Relaxed structures: WMo3S8

Biaxial strain was applied to WMo3S8 in the (010) plane. Positive strain is tensile. Indices refer to the conventional cell of the ordered crystal (Imm2). On the hexagonal axes of the simpler crystal in which Mo and W aren't told apart, (010) is of the type {0001}. The atoms and the rest of the lattice relaxed, so that the only stress is the imposed one.

WMo3S8 (Imm2), -1.5% biaxial strain in the (010) plane, relaxed in PBE+D3(BJ) (VASP):
{"group": "Imm2", "cell": {"a": 3.103, "b": 24.29, "c": 5.374}, "sites": [["Mo", "2b", 0, 0.5, 0.3324], ["Mo", "4d", 0, 0.25, 0.6668], ["S", "4d", 0, 0.0653, 0.6668], ["S", "4d", 0, 0.1849, 0.3336], ["S", "4d", 0, 0.3151, 0.3334], ["S", "4d", 0, 0.4347, 0.6662], ["W", "2a", 0, 0, 0.334]]}

WMo3S8 (Imm2), +1.5% biaxial strain in the (010) plane, relaxed in PBE+D3(BJ) (VASP):
{"group": "Imm2", "cell": {"a": 3.197, "b": 24.046, "c": 5.538}, "sites": [["Mo", "2b", 0, 0.5, 0.3323], ["Mo", "4d", 0, 0.25, 0.6667], ["S", "4d", 0, 0.0646, 0.6664], ["S", "4d", 0, 0.1856, 0.3335], ["S", "4d", 0, 0.3144, 0.3333], ["S", "4d", 0, 0.4354, 0.6668], ["W", "2a", 0, 0, 0.3344]]}

WMo3S8 (Imm2), +3% biaxial strain in the (010) plane, relaxed in PBE+D3(BJ) (VASP):
{"group": "Imm2", "cell": {"a": 3.244, "b": 23.933, "c": 5.62}, "sites": [["Mo", "2b", 0, 0.5, 0.3321], ["Mo", "4d", 0, 0.25, 0.6668], ["S", "4d", 0, 0.0643, 0.666], ["S", "4d", 0, 0.1859, 0.3335], ["S", "4d", 0, 0.3141, 0.3334], ["S", "4d", 0, 0.4357, 0.667], ["W", "2a", 0, 0, 0.3344]]}

WMo3S8 (Imm2), +3% biaxial strain in the (010) plane, other dimensions held, relaxed in PBE+D3(BJ) (VASP):
{"group": "Imm2", "cell": {"a": 3.244, "b": 24.164, "c": 5.62}, "sites": [["Mo", "2b", 0, 0.5, 0.332], ["Mo", "4d", 0, 0.25, 0.6668], ["S", "4d", 0, 0.0638, 0.666], ["S", "4d", 0, 0.1865, 0.3335], ["S", "4d", 0, 0.3135, 0.3335], ["S", "4d", 0, 0.4363, 0.667], ["W", "2a", 0, 0, 0.3344]]}
